Relaxed structures: MoSe2

Biaxial strain was applied to MoSe2 in the (0001) plane. Positive strain is tensile. The atoms and the rest of the lattice relaxed, so that the only stress is the imposed one.

MoSe2 (R3m), -1% biaxial strain in the (0001) plane, relaxed in PBE+D3(BJ) (VASP):
{"group": "R3m", "cell": {"a": 3.251, "c": 19.101}, "sites": [["Mo", "3a", 0, 0, 0.6668], ["Se", "3a", 0, 0, 0.2452], ["Se", "3a", 0, 0, 0.4216]]}

MoSe2 (R3m), -1% biaxial strain in the (0001) plane, relaxed in LDA (GPAW):
{"group": "R3m", "cell": {"a": 3.218, "c": 19.112}, "sites": [["Mo", "3a", 0, 0, 0.3332], ["Se", "3a", 0, 0, 0.5794], ["Se", "3a", 0, 0, 0.7537]]}

MoSe2 (R3m), +1% biaxial strain in the (0001) plane, relaxed in PBE+D3(BJ) (VASP):
{"group": "R3m", "cell": {"a": 3.317, "c": 18.866}, "sites": [["Mo", "3a", 0, 0, 0.6668], ["Se", "3a", 0, 0, 0.2454], ["Se", "3a", 0, 0, 0.4215]]}

MoSe2 (R3m), +1% biaxial strain in the (0001) plane, relaxed in LDA (GPAW):
{"group": "R3m", "cell": {"a": 3.283, "c": 18.818}, "sites": [["Mo", "3a", 0, 0, 0.3332], ["Se", "3a", 0, 0, 0.5793], ["Se", "3a", 0, 0, 0.7538]]}

MoSe2 (R3m), +2% biaxial strain in the (0001) plane, relaxed in PBE+D3(BJ) (VASP):
{"group": "R3m", "cell": {"a": 3.349, "c": 18.75}, "sites": [["Mo", "3a", 0, 0, 0.6668], ["Se", "3a", 0, 0, 0.2455], ["Se", "3a", 0, 0, 0.4214]]}

MoSe2 (R3m), +2% biaxial strain in the (0001) plane, relaxed in LDA (GPAW):
{"group": "R3m", "cell": {"a": 3.315, "c": 18.676}, "sites": [["Mo", "3a", 0, 0, 0.6668], ["Se", "3a", 0, 0, 0.2461], ["Se", "3a", 0, 0, 0.4207]]}

MoSe2 (R3m), +2% biaxial strain in the (0001) plane, other dimensions held, relaxed in PBE+D3(BJ) (VASP):
{"group": "R3m", "cell": {"a": 3.349, "c": 18.982}, "sites": [["Mo", "3a", 0, 0, 0.6668], ["Se", "3a", 0, 0, 0.2464], ["Se", "3a", 0, 0, 0.4204]]}

MoSe2 (R3m), +2% biaxial strain in the (0001) plane, other dimensions held, relaxed in LDA (GPAW):
{"group": "R3m", "cell": {"a": 3.315, "c": 18.964}, "sites": [["Mo", "3a", 0, 0, 0.6668], ["Se", "3a", 0, 0, 0.2474], ["Se", "3a", 0, 0, 0.4195]]}
